Monoclinic In3BP2Sb2 from first principles

This crystal was derived from In3GaAs2Sb2 (Pm; itself made from InSb by substitution) by replacing As by P, then replacing Ga by B.

Method
Structure relaxed by r2SCAN in the program VASP. Also run on that structure: the hybrid HSE06 (VASP). Relaxed separately: PBEsol (VASP) and the machine-learned potential SevenNet-l3i5.

Computing times, on virtual CPUs of a shared Intel Xeon server
Method | k-points | One run
r2SCAN (VASP) | 5×9×5 | 4.1 min on 2 CPUs
PBEsol (VASP) | 5×9×5 | 3.3 min on 1 CPU
MS1 (VASP) | 5×9×5 | 5.1 min on 2 CPUs
HSE06 (VASP) | 6×10×6 | 70 min on 16 CPUs
SevenNet-l3i5 | n/a | under 1 s on 1 CPU
One run is the wall time to compute the 8-atom cell from scratch, at fixed geometry with those k-points, plus any analysis of its bands, orbitals and charges, which differs between methods. HSE06 (VASP) takes its exact exchange from every second k-point along each axis.

An atom moved by 1.3 Å as the cell relaxed, so its bonds may not be those that it was built with. The cell's proportions changed by 69% as it relaxed. A machine-learned potential finds that this structure, once disturbed, distorts and gains at least 44 meV per atom. The formation energy's elemental references include orthorhombic P. HSE06 tends to make a metal's bands too wide and its moments too large, so a GGA is often nearer to measurement. The density of states is a broadened average over interpolated bands, and can be 20% or more from the value at the Fermi level itself.

Structure
The crystal is monoclinic (Pm). Its primitive cell in extended XYZ format, in Å:
8
Lattice="9.0384 0 1.0635 0 3.1905 0 -1.9969 0 6.2333" pbc="T T T"
B 2.152 1.595 6.337
P 2.147 1.595 4.409
P 3.316 0 0.853
In 0.711 0 0.729
In -0.259 1.595 3.185
In 4.088 0 3.365
Sb 6.258 0 5.482
Sb 6.232 1.595 1.179

Properties
Formation energy (eV/atom): r2SCAN gives 0.052, PBEsol gives 0.076, SevenNet-l3i5 gives 0.036
Volume per atom (Å³): r2SCAN gives 23.32, PBEsol gives 22.74, SevenNet-l3i5 gives 23.67
Density of states at E_F (states/eV per atom): r2SCAN gives 0.38, HSE06 gives 0.28, PBEsol gives 0.40

It has no band gap in r2SCAN. It has none in HSE06 either.

Stability
At 0 K, SevenNet-l3i5 finds almost no stiffness against one strain. In r2SCAN it is unstable against its elements.